Crystal record: Ta5Ru6Cu (Immm)

The starting structure is a calculated one from the Alexandria database (agm006073217).

Method
Structure relaxed by r2SCAN in our DFT code. Also run on that structure: the hybrid HSE06 (our DFT code). Relaxed separately: PBEsol (our DFT code) and the machine-learned potential PET-OMat-S.

Computing times, on virtual CPUs of a shared AMD EPYC server
Method | k-points | One run
r2SCAN (our DFT code) | 8×8×8 | 2.5 min on 1 CPU
r2SCAN (VASP) | 8×8×8 | not given
PBEsol (our DFT code) | 8×8×8 | 2 min on 1 CPU
r2SCAN+D3(BJ)+SOC (our DFT code) | 8×8×8 | 5.4 min on 6 CPUs
HSE06 (our DFT code) | 8×8×8 | 3.1 min on 16 CPUs
PET-OMat-S | n/a | under 1 s on 1 CPU
One run is the wall time to compute the 12-atom cell from scratch, at fixed geometry with those k-points, plus any analysis of its bands, orbitals and charges, which differs between methods.

HSE06 tends to make a metal's bands too wide and its moments too large, so a GGA is often nearer to measurement. The density of states is a broadened average over interpolated bands, and can be 20% or more from the value at the Fermi level itself.

Structure
{"space_group": "Immm (No. 71)", "abc_angstrom": [4.411, 6.258, 13.209], "angles": [90, 90, 90], "sites": [["Cu", "2d", 0, 0.5, 0], ["Ru", "4h", 0.5, 0.249, 0], ["Ru", "8l", 0, 0.249, 0.1692], ["Ta", "2a", 0, 0, 0], ["Ta", "4i", 0, 0, 0.3407], ["Ta", "4j", 0.5, 0, 0.1649]]}

Stability
At 0 K, PBEsol finds no imaginary vibration at the zone centre.

Properties
Formation energy (eV/atom): r2SCAN gives −0.376, PBEsol gives −0.304, PET-OMat-S gives −0.314
Volume per atom (Å³): r2SCAN gives 15.19, PBEsol gives 14.98, PET-OMat-S gives 15.49
Bulk modulus (GPa): PBEsol gives 269, PET-OMat-S gives 238
Density of states within 0.4 eV of E_F (states/eV per atom): r2SCAN gives 0.70, HSE06 gives 0.50, PBEsol gives 0.73
Shear modulus (GPa): PBEsol gives 78, PET-OMat-S gives 69
Debye temperature from elasticity (K): PBEsol gives 315, PET-OMat-S gives 297
Highest phonon at Γ (cm⁻¹): PBEsol gives 220, PET-OMat-S gives 205

It has no band gap in r2SCAN, and the states at the Fermi level are mainly Ru d and Ta d. It has none in HSE06 either.